Computed properties of Ba2AgIn7 (P-4m2)

The starting structure is a calculated one from the Alexandria database (agm003510757).

How was it computed?
Structure relaxed by r2SCAN in the program VASP. Relaxed separately: PBEsol (VASP) and the machine-learned potential PET-OMAD-S.

Computing times, on virtual CPUs of a shared Intel Xeon server
Method | k-points | One run
r2SCAN (VASP) | 7×7×3 | not given
r2SCAN (GPAW) | 7×7×3 | 11 min on 8 CPUs
PBEsol (VASP) | 7×7×3 | not given
LAK (VASP) | 7×7×3 | not given
MS0 (VASP) | 7×7×3 | not given
PET-OMAD-S | n/a | under 1 s on 1 CPU
One run is the wall time to compute the 10-atom cell from scratch, at fixed geometry with those k-points, plus any analysis of its bands, orbitals and charges, which differs between methods.

The density of states is a broadened average over interpolated bands, and can be 20% or more from the value at the Fermi level itself.

What does the calculation predict?
Method | Formation energy (eV/atom) | Volume per atom (Å³) | Density of states at E_F (states/eV per atom)
r2SCAN | −0.479 | 29.32 | 0.36
PBEsol | −0.384 | 28.22 | 0.38
PET-OMAD-S | −0.369 | 28.26 | n/a

It has no band gap in r2SCAN.

What is known of its stability?
At 0 K, PET-OMAD-S finds a vibration that is very soft or unstable.

Where are the atoms?
The crystal is tetragonal, P-4m2 (No. 115), with a = 4.935 Å, c = 12.041 Å. Its sites are Ag 1a (0, 0, 0); In 1b (1/2, 1/2, 0), 1c (1/2, 1/2, 1/2), 1d (0, 0, 1/2), 2g (1/2, 0, 0.3623), 2g (1/2, 0, 0.1253); Ba 2g (0, 1/2, 0.2464).